Relaxed structures: PtZn7

In PtZn7, every Zn atom was replaced by Li, Mg or Cd. Each began in the structure of PtZn7, and the atoms and the lattice relaxed within its symmetry.

PtMg7 (Fm-3m), relaxed in PBEsol (VASP):
{"group": "Fm-3m", "cell": {"a": 8.562}, "sites": [["Mg", "4b", 0, 0, 0.5], ["Mg", "24d", 0, 0.25, 0.25], ["Pt", "4a", 0, 0, 0]]}

PtCd7 (Fm-3m), relaxed in PBEsol (VASP):
{"group": "Fm-3m", "cell": {"a": 8.5}, "sites": [["Cd", "4b", 0, 0, 0.5], ["Cd", "24d", 0, 0.25, 0.25], ["Pt", "4a", 0, 0, 0]]}
